Computed properties of TiMo2TaS8 (P-6m2)

The starting structure is that of MoS2 (P6_3/mmc), with 1/4 of the Mo replaced by Ta and 1/4 of the Mo replaced by Ti in one ordered arrangement.

How was it computed?
r2SCAN+rVV10: meta-GGA DFT (our DFT code), gave the structure
rVV10: plane-wave DFT (our DFT code), relaxed for itself
HSE06: hybrid DFT (our DFT code), at the r2SCAN+rVV10 geometry
HSEsol: hybrid DFT (our DFT code), at the r2SCAN+rVV10 geometry

Computing times, on virtual CPUs of a shared Intel Xeon server
Method | k-points | One run
r2SCAN+rVV10 (our DFT code) | 10×10×1 | 49 s on 1 CPU
r2SCAN+rVV10 (VASP) | 10×10×1 | not given
rVV10 (our DFT code) | 10×10×1 | 50 s on 1 CPU
r2SCAN+SOC (our DFT code) | 10×10×1 | 1.8 min on 2 CPUs
MS1 (VASP) | 10×10×1 | not given
HSE06 (our DFT code) | 10×10×1 | 92 s on 4 CPUs
HSEsol (our DFT code) | 10×10×1 | 89 s on 4 CPUs
PBEsol+DMFT (w2dynamics) | 12×12×2 | not given
One run is the wall time to compute the 12-atom cell from scratch, at fixed geometry with those k-points, plus any analysis of its bands, orbitals and charges, which differs between methods. DMFT's k-points and times are for primitive cells, which can have fewer atoms, and one run covers its bands and all the iterations of its loop.

The formation energy's elemental references include the S8 molecule. HSE06 tends to make a metal's bands too wide and its moments too large, so a GGA is often nearer to measurement. HSEsol tends to make a metal's bands too wide and its moments too large, so a GGA is often nearer to measurement. HSEsol is HSE06's screened hybrid on PBEsol in place of PBE. The density of states is a broadened average over interpolated bands, and can be 20% or more from the value at the Fermi level itself. The k-mesh alone can make changes of about 3% in the density of states, so its trend here is hardly resolved.

Where are the atoms?
The crystal is hexagonal, P-6m2 (No. 187), with a = 3.249 Å, c = 24.612 Å. Its sites are S 2i (2/3, 1/3, 0.1888), 2h (1/3, 2/3, 0.0641), 2i (2/3, 1/3, 0.3131), 2h (1/3, 2/3, 0.4384); Ti 1f (2/3, 1/3, 1/2); Mo 2h (1/3, 2/3, 0.2510); Ta 1e (2/3, 1/3, 0).

What is known of its stability?
At 0 K, rVV10 finds no imaginary vibration at the zone centre.

What does the calculation predict?
Formation energy (eV/atom): r2SCAN+rVV10 gives −1.195, rVV10 gives −1.081
Bulk modulus (GPa): rVV10 gives 55
Density of states within 0.4 eV of E_F (states/eV per atom): r2SCAN+rVV10 gives 0.29, rVV10 gives 0.33, HSE06 gives 0.21, HSEsol gives 0.21
Shear modulus (GPa): rVV10 gives 28

The tight-binding model GFN1-xTB disagrees on the density of states within 0.4 eV of E_F, giving 0.46 states/eV per atom.